Relaxed structures: K2ScRuO6

One point defect at a time was put into K2ScRuO6: O vacancy; Sc-on-K antisite; Sc-on-Ru antisite. The perfect cell has 40 atoms. Its lattice was held, and the atoms relaxed.

K2ScRuO6 (Fm-3m), relaxed in r2SCAN+rVV10:
{"group": "Fm-3m", "cell": {"a": 7.926}, "sites": [["K", "8c", 0.25, 0.25, 0.25], ["O", "24e", 0, 0, 0.2634], ["Ru", "4b", 0, 0, 0.5], ["Sc", "4a", 0, 0, 0]]}

A neutral O vacancy in K2ScRuO6 (Fm-3m), 40-atom cell, relaxed in r2SCAN:
{"group": "P4mm", "cell": {"a": 7.952, "c": 7.952}, "sites": [["K", "4d", 0.2423, 0.2423, 0.7522], ["K", "4d", 0.2459, 0.2459, 0.248], ["O", "1a", 0, 0, 0.2627], ["O", "1a", 0, 0, 0.7374], ["O", "1b", 0.5, 0.5, 0.2567], ["O", "2c", 0, 0.5, 0.2368], ["O", "2c", 0, 0.5, 0.762], ["O", "4e", 0, 0.2376, 0.4997], ["O", "4e", 0, 0.2637, 0.0006], ["O", "4f", 0.2419, 0.5, 0.9924], ["O", "4f", 0.2678, 0.5, 0.5099], ["Ru", "1a", 0, 0, 0.4994], ["Ru", "1b", 0.5, 0.5, 0.4806], ["Ru", "2c", 0, 0.5, 0.9992], ["Sc", "1a", 0, 0, 0.0009], ["Sc", "1b", 0.5, 0.5, 0.0111], ["Sc", "2c", 0, 0.5, 0.5038]]}

A neutral O vacancy in K2ScRuO6 (Fm-3m), 40-atom cell, relaxed in PBEsol:
{"group": "P4mm", "cell": {"a": 7.923, "c": 7.923}, "sites": [["K", "4d", 0.242, 0.242, 0.7523], ["K", "4d", 0.2455, 0.2455, 0.2479], ["O", "1a", 0, 0, 0.2621], ["O", "1a", 0, 0, 0.738], ["O", "1b", 0.5, 0.5, 0.2558], ["O", "2c", 0, 0.5, 0.2374], ["O", "2c", 0, 0.5, 0.7616], ["O", "4e", 0, 0.2382, 0.4997], ["O", "4e", 0, 0.263, 0.0006], ["O", "4f", 0.2421, 0.5, 0.9926], ["O", "4f", 0.2674, 0.5, 0.5099], ["Ru", "1a", 0, 0, 0.4994], ["Ru", "1b", 0.5, 0.5, 0.4803], ["Ru", "2c", 0, 0.5, 0.9994], ["Sc", "1a", 0, 0, 0.0008], ["Sc", "1b", 0.5, 0.5, 0.0104], ["Sc", "2c", 0, 0.5, 0.5039]]}

A neutral O vacancy in K2ScRuO6 (Fm-3m), 40-atom cell, relaxed in r2SCAN+rVV10:
{"group": "P4mm", "cell": {"a": 7.926, "c": 7.926}, "sites": [["K", "4d", 0.2423, 0.2423, 0.752], ["K", "4d", 0.2462, 0.2462, 0.2481], ["O", "1a", 0, 0, 0.2623], ["O", "1a", 0, 0, 0.7376], ["O", "1b", 0.5, 0.5, 0.2568], ["O", "2c", 0, 0.5, 0.2372], ["O", "2c", 0, 0.5, 0.7618], ["O", "4e", 0, 0.2379, 0.4995], ["O", "4e", 0, 0.2634, 0.0007], ["O", "4f", 0.2421, 0.5, 0.9921], ["O", "4f", 0.2674, 0.5, 0.5106], ["Ru", "1a", 0, 0, 0.4993], ["Ru", "1b", 0.5, 0.5, 0.4813], ["Ru", "2c", 0, 0.5, 0.9991], ["Sc", "1a", 0, 0, 0.0009], ["Sc", "1b", 0.5, 0.5, 0.0103], ["Sc", "2c", 0, 0.5, 0.5034]]}

A neutral Sc-on-K antisite in K2ScRuO6 (Fm-3m), 40-atom cell, relaxed in r2SCAN:
{"group": "Cmm2", "cell": {"a": 11.245, "b": 11.245, "c": 7.952}, "sites": [["K", "2a", 0, 0, 0.2356], ["K", "2b", 0, 0.5, 0.2461], ["K", "2b", 0, 0.5, 0.7579], ["K", "4c", 0.25, 0.25, 0.2502], ["K", "4c", 0.25, 0.25, 0.754], ["O", "4d", 0.2489, 0, 0.2384], ["O", "4d", 0.2495, 0, 0.7645], ["O", "4e", 0, 0.2432, 0.273], ["O", "4e", 0, 0.2501, 0.7403], ["O", "8f", 0.1124, 0.1177, 0.521], ["O", "8f", 0.1199, 0.3673, 0.5012], ["O", "8f", 0.1312, 0.118, 0.9985], ["O", "8f", 0.1313, 0.381, 0.0029], ["Ru", "4d", 0.2497, 0.5, 0.9996], ["Ru", "4e", 0, 0.2544, 0.5058], ["Sc", "2a", 0, 0, 0.6441], ["Sc", "4d", 0.2464, 0.5, 0.4978], ["Sc", "4e", 0, 0.2469, 0.0017]]}

A neutral Sc-on-K antisite in K2ScRuO6 (Fm-3m), 40-atom cell, relaxed in PBEsol:
{"group": "Cmm2", "cell": {"a": 11.205, "b": 11.205, "c": 7.923}, "sites": [["K", "2a", 0, 0, 0.2349], ["K", "2b", 0, 0.5, 0.2459], ["K", "2b", 0, 0.5, 0.7583], ["K", "4c", 0.25, 0.25, 0.2495], ["K", "4c", 0.25, 0.25, 0.7545], ["O", "4d", 0.2491, 0, 0.2392], ["O", "4d", 0.2491, 0, 0.7636], ["O", "4e", 0, 0.2433, 0.272], ["O", "4e", 0, 0.2502, 0.7413], ["O", "8f", 0.1123, 0.1177, 0.5206], ["O", "8f", 0.1201, 0.3672, 0.5012], ["O", "8f", 0.131, 0.1183, 0.9989], ["O", "8f", 0.1311, 0.3808, 0.0028], ["Ru", "4d", 0.2498, 0.5, 0.9998], ["Ru", "4e", 0, 0.2539, 0.506], ["Sc", "2a", 0, 0, 0.6439], ["Sc", "4d", 0.2461, 0.5, 0.4981], ["Sc", "4e", 0, 0.2471, 0.0021]]}

A neutral Sc-on-K antisite in K2ScRuO6 (Fm-3m), 40-atom cell, relaxed in r2SCAN+rVV10:
{"group": "Cmm2", "cell": {"a": 11.209, "b": 11.209, "c": 7.926}, "sites": [["K", "2a", 0, 0, 0.2365], ["K", "2b", 0, 0.5, 0.2463], ["K", "2b", 0, 0.5, 0.7575], ["K", "4c", 0.25, 0.25, 0.2502], ["K", "4c", 0.25, 0.25, 0.7539], ["O", "4d", 0.2483, 0, 0.2384], ["O", "4d", 0.2497, 0, 0.7637], ["O", "4e", 0, 0.2428, 0.2724], ["O", "4e", 0, 0.2506, 0.7408], ["O", "8f", 0.1124, 0.1178, 0.5217], ["O", "8f", 0.1201, 0.3673, 0.5007], ["O", "8f", 0.1309, 0.118, 0.9977], ["O", "8f", 0.1313, 0.3809, 0.0031], ["Ru", "4d", 0.2498, 0.5, 0.9994], ["Ru", "4e", 0, 0.2542, 0.5059], ["Sc", "2a", 0, 0, 0.6474], ["Sc", "4d", 0.2465, 0.5, 0.4977], ["Sc", "4e", 0, 0.2472, 0.0021]]}

A neutral Sc-on-Ru antisite in K2ScRuO6 (Fm-3m), 40-atom cell, relaxed in r2SCAN:
{"group": "Pm-3m", "cell": {"a": 7.952}, "sites": [["K", "8g", 0.2534, 0.2534, 0.2534], ["O", "6e", 0, 0, 0.2639], ["O", "6f", 0.2452, 0.5, 0.5], ["O", "12h", 0, 0.2325, 0.5], ["Ru", "3d", 0, 0, 0.5], ["Sc", "1a", 0, 0, 0], ["Sc", "1b", 0.5, 0.5, 0.5], ["Sc", "3c", 0, 0.5, 0.5]]}

A neutral Sc-on-Ru antisite in K2ScRuO6 (Fm-3m), 40-atom cell, relaxed in PBEsol:
{"group": "Pm-3m", "cell": {"a": 7.923}, "sites": [["K", "8g", 0.2534, 0.2534, 0.2534], ["O", "6e", 0, 0, 0.2633], ["O", "6f", 0.2455, 0.5, 0.5], ["O", "12h", 0, 0.2336, 0.5], ["Ru", "3d", 0, 0, 0.5], ["Sc", "1a", 0, 0, 0], ["Sc", "1b", 0.5, 0.5, 0.5], ["Sc", "3c", 0, 0.5, 0.5]]}

A neutral Sc-on-Ru antisite in K2ScRuO6 (Fm-3m), 40-atom cell, relaxed in r2SCAN+rVV10:
{"group": "Pm-3m", "cell": {"a": 7.926}, "sites": [["K", "8g", 0.2531, 0.2531, 0.2531], ["O", "6e", 0, 0, 0.2636], ["O", "6f", 0.2454, 0.5, 0.5], ["O", "12h", 0, 0.233, 0.5], ["Ru", "3d", 0, 0, 0.5], ["Sc", "1a", 0, 0, 0], ["Sc", "1b", 0.5, 0.5, 0.5], ["Sc", "3c", 0, 0.5, 0.5]]}
